Computed properties of AlB7P6As2 (P3m1)

The starting structure is that of BP (P6_3mc), with 1/4 of the P replaced by As and 1/8 of the B replaced by Al in one ordered arrangement.

The geometry is from r2SCAN (VASP, 520 eV cutoff) under symmetry constraints. Single-point runs followed with RPA@r2SCAN (VASP). Values from PBEsol (VASP) follow a separate relaxation.

Computing times, on virtual CPUs of a shared Intel Xeon server
Method | k-points | One run
r2SCAN (VASP) | 11×11×2 | 5.8 min on 2 CPUs
PBEsol (VASP) | 11×11×2 | 3.6 min on 1 CPU
SCAN (VASP) | 11×11×2 | 23 min on 2 CPUs
HSE06 (VASP) | 10×10×2 | 20 min on 16 CPUs
HSEsol (VASP) | 10×10×2 | 21 min on 16 CPUs
RPA@r2SCAN (VASP) | n/a | 2.2 h on 16 CPUs
One run is the wall time to compute the 16-atom cell from scratch, at fixed geometry with those k-points, plus any analysis of its bands, orbitals and charges, which differs between methods. HSE06 (VASP) takes its exact exchange from every second k-point along each axis. HSEsol (VASP) takes its exact exchange from every second k-point along each axis. The RPA's time for a cell covers about twenty starts of its program, on the primitive cell and several k-meshes, which count as one run.

The formation energy's elemental references include orthorhombic P. The RPA's numerical error is about 5 meV per atom in a crystal with a clear gap and 15 in one without, or at times three times that, so it doesn't resolve smaller differences. The density of states is a broadened average over interpolated bands, and can be 20% or more from the value at the Fermi level itself.

The crystal is trigonal (P3m1). Its primitive cell in fractional coordinates:
a, b, c = 3.269, 3.269, 22.418 Å; α, β, γ = 90°, 90°, 120°
B 0.6667 0.3333 0.148
B 0.6667 0.3333 0.3827
B 0.3333 0.6667 0.265
B 0.6667 0.3333 0.6183
B 0.3333 0.6667 0.5005
B 0.6667 0.3333 0.8526
B 0.3333 0.6667 0.736
Al 0.3333 0.6667 0.0056
P 0.6667 0.3333 0.2358
P 0.6667 0.3333 0.4713
P 0.3333 0.6667 0.3535
P 0.6667 0.3333 0.7068
P 0.3333 0.6667 0.5891
P 0.3333 0.6667 0.8248
As 0.3333 0.6667 0.1146
As 0.6667 0.3333 0.9455

Method | Formation energy (eV/atom) | Volume per atom (Å³) | Density of states within 0.4 eV of E_F (states/eV per atom)
r2SCAN | −0.282 | 12.97 | 0.14
PBEsol | −0.232 | 12.79 | 0.17
RPA@r2SCAN | −0.303 | n/a | n/a

It has no band gap in r2SCAN. It has none in HSE06 or HSEsol either.

At 0 K, the machine-learned potential MACE-MPA-0 finds it unstable, with imaginary vibration in a supercell of 64 atoms (down to 93i cm⁻¹).